Relaxed structures: HgS

In HgS, one Hg atom in 16 was replaced by Mn or Co. All runs used one cell of 32 atoms, in which the atoms and the lattice relaxed.

HgS (F-43m), relaxed in BEEF-vdW (VASP):
{"group": "F-43m", "cell": {"a": 6.062}, "sites": [["Hg", "4a", 0, 0, 0], ["S", "4d", 0.25, 0.25, 0.75]]}

Mn substituting for Hg in HgS (F-43m), 1 in 16, spin-polarized, relaxed in r2SCAN (our DFT code):
{"group": "I-43m", "cell": {"a": 11.811}, "sites": [["Hg", "6b", 0, 0, 0.5], ["Hg", "24g", 0.0015, 0.2484, 0.2484], ["Mn", "2a", 0, 0, 0], ["S", "8c", 0.1182, 0.1182, 0.1182], ["S", "24g", 0.1249, 0.3743, 0.3743]]}

Mn substituting for Hg in HgS (F-43m), 1 in 16, spin-polarized, relaxed in PBEsol (our DFT code):
{"group": "I-43m", "cell": {"a": 11.696}, "sites": [["Hg", "6b", 0, 0, 0.5], ["Hg", "24g", 0.0015, 0.2479, 0.2479], ["Mn", "2a", 0, 0, 0], ["S", "8c", 0.1167, 0.1167, 0.1167], ["S", "24g", 0.1248, 0.3742, 0.3742]]}

Mn substituting for Hg in HgS (F-43m), 1 in 16, spin-polarized, relaxed in BEEF-vdW (VASP):
{"group": "I-43m", "cell": {"a": 12.061}, "sites": [["Hg", "6b", 0, 0, 0.5], ["Hg", "24g", 0.0015, 0.2478, 0.2478], ["Mn", "2a", 0, 0, 0], ["S", "8c", 0.1162, 0.1162, 0.1162], ["S", "24g", 0.1248, 0.3741, 0.3741]]}

Mn substituting for Hg in HgS (F-43m), 1 in 16, spin-polarized, relaxed in r2SCAN+rVV10 (our DFT code):
{"group": "I-43m", "cell": {"a": 11.744}, "sites": [["Hg", "6b", 0, 0, 0.5], ["Hg", "24g", 0.0019, 0.2484, 0.2484], ["Mn", "2a", 0, 0, 0], ["S", "8c", 0.1181, 0.1181, 0.1181], ["S", "24g", 0.1251, 0.3744, 0.3744]]}

Co substituting for Hg in HgS (F-43m), 1 in 16, spin-polarized, relaxed in r2SCAN (our DFT code):
{"group": "I-43m", "cell": {"a": 11.765}, "sites": [["Co", "2a", 0, 0, 0], ["Hg", "6b", 0, 0, 0.5], ["Hg", "24g", 0.0019, 0.2462, 0.2462], ["S", "8c", 0.1129, 0.1129, 0.1129], ["S", "24g", 0.1243, 0.3734, 0.3734]]}

Co substituting for Hg in HgS (F-43m), 1 in 16, spin-polarized, relaxed in PBEsol (our DFT code):
{"group": "I-43m", "cell": {"a": 11.646}, "sites": [["Co", "2a", 0, 0, 0], ["Hg", "6b", 0, 0, 0.5], ["Hg", "24g", 0.0025, 0.2456, 0.2456], ["S", "8c", 0.1107, 0.1107, 0.1107], ["S", "24g", 0.1244, 0.3733, 0.3733]]}

Co substituting for Hg in HgS (F-43m), 1 in 16, spin-polarized, relaxed in BEEF-vdW (VASP):
{"group": "I-43m", "cell": {"a": 12.016}, "sites": [["Co", "2a", 0, 0, 0], ["Hg", "6b", 0, 0, 0.5], ["Hg", "24g", 0.0014, 0.2456, 0.2456], ["S", "8c", 0.111, 0.111, 0.111], ["S", "24g", 0.1241, 0.3732, 0.3732]]}

Co substituting for Hg in HgS (F-43m), 1 in 16, spin-polarized, relaxed in r2SCAN+rVV10 (our DFT code):
{"group": "I-43m", "cell": {"a": 11.698}, "sites": [["Co", "2a", 0, 0, 0], ["Hg", "6b", 0, 0, 0.5], ["Hg", "24g", 0.0025, 0.2462, 0.2462], ["S", "8c", 0.1128, 0.1128, 0.1128], ["S", "24g", 0.1245, 0.3734, 0.3734]]}
